Relaxed structures: Al5N2P2As

In Al5N2P2As, every Al atom was replaced by B or In. Each began in the structure of Al5N2P2As, and the atoms and the lattice relaxed within its symmetry.

Al5N2P2As (Imm2), relaxed in r2SCAN+D4:
{"group": "Imm2", "cell": {"a": 3.621, "b": 3.622, "c": 24.268}, "sites": [["Al", "2a", 0, 0, 0.2304], ["Al", "2a", 0, 0, 0.3667], ["Al", "2a", 0, 0, 0.6117], ["Al", "2a", 0, 0, 0.7985], ["Al", "2a", 0, 0, 0.9927], ["As", "2b", 0, 0.5, 0.9299], ["N", "2b", 0, 0.5, 0.3299], ["N", "2b", 0, 0.5, 0.767], ["P", "2b", 0, 0.5, 0.1709], ["P", "2b", 0, 0.5, 0.5522]]}

B5N2P2As (Imm2), relaxed in r2SCAN+D4:
{"group": "Imm2", "cell": {"a": 2.994, "b": 3.003, "c": 21.031}, "sites": [["As", "2b", 0, 0.5, 0.5619], ["B", "2a", 0, 0, 0.0016], ["B", "2a", 0, 0, 0.2019], ["B", "2a", 0, 0, 0.3921], ["B", "2a", 0, 0, 0.6229], ["B", "2a", 0, 0, 0.7813], ["N", "2b", 0, 0.5, 0.1632], ["N", "2b", 0, 0.5, 0.7403], ["P", "2b", 0, 0.5, 0.3373], ["P", "2b", 0, 0.5, 0.9474]]}

In5N2P2As (Imm2), relaxed in r2SCAN+D4:
{"group": "Imm2", "cell": {"a": 3.99, "b": 3.99, "c": 26.797}, "sites": [["As", "2a", 0, 0, 0.9342], ["In", "2b", 0, 0.5, 0.2238], ["In", "2b", 0, 0.5, 0.3733], ["In", "2b", 0, 0.5, 0.6097], ["In", "2b", 0, 0.5, 0.7984], ["In", "2b", 0, 0.5, 0.9949], ["N", "2a", 0, 0, 0.3339], ["N", "2a", 0, 0, 0.7629], ["P", "2a", 0, 0, 0.1666], ["P", "2a", 0, 0, 0.5523]]}
